Crystal record: NbVIr6 (Fm-3m)

This crystal was modelled from NbIr3 (Pm-3m) by replacing 50% of the Nb by V in an ordered pattern.

Method
The geometry is from PBEsol (VASP, 500 eV cutoff) under symmetry constraints. Values from the machine-learned potential PET-OMAD-S follow a separate relaxation.

Computing times, on virtual CPUs of a shared server
Method | k-points | Work | Runs | Total CPU time
PBEsol (VASP) | 9×9×9 | 3 cells of 8 atoms, relaxed, with phonons, elastic constants and thermal expansion | 69 | 39 h
r2SCAN (VASP) | 9×9×9 | 2 cells of 8 atoms, fixed geometry | 6 | 8.1 min
PET-OMAD-S | n/a | 3 cells of 8 atoms, relaxed, with phonons, elastic constants and thermal expansion | 60 | 0.4 min
This crystal was computed as one of a series. A total includes any relaxation, mostly from another method's geometry, and further runs for band edges, spin states, other properties or references, whose cells and meshes can differ.

The thermal expansion is from quasi-harmonic theory to first order, for the perfect crystal. Against 85 measured crystals, PBEsol's mean coefficient was typically 8% off in insulators and 12% in metals, mostly too low, and one time in ten a quarter off or more. The phonons were computed in supercells, with k-meshes of their own and a smearing of 0.3 eV. The learned potential's expansion is only a rough guide: typically 10% off PBEsol's, and at times a third or more. A metal's electrons add a small part, which the learned potential leaves out. The heat capacity is that of harmonic phonons and any free electrons at the static lattice, with the work of expansion. Against 97 measured crystals, PBEsol's heat capacity was typically 1.5% off, and one time in ten 5% or more.

Structure
The crystal is cubic (Fm-3m). Its primitive cell in POSCAR format:
NbVIr6
1.0
3.842 0 3.842
0 3.842 3.842
-3.842 0 3.842
V Nb Ir
1 1 6
Direct
0 0 0
0.5 0 0.5
0 0.5 0.5
0.5 0.5 0
0.5 0 0
0 0 0.5
0 0.5 0
0.5 0.5 0.5

Stability
At 0 K, PBEsol finds no imaginary vibration at the zone centre. Its PBEsol energy of mixing from NbIr3 and VIr3 in the Pm-3m structure is +19 meV/atom.

Properties
Method | Formation energy (eV/atom) | Volume per atom (Å³) | Mean linear thermal expansion coefficient at 300 K (10⁻⁶/K) | Heat capacity at constant pressure at 300 K (J/(K·mol of atoms))
PBEsol | −0.546 | 14.18 | 6.40 | 24.3
PET-OMAD-S | −0.528 | 14.14 | 7.84 | 24.2

It has no band gap in PBEsol, and the states at the Fermi level are mainly Ir d and V d.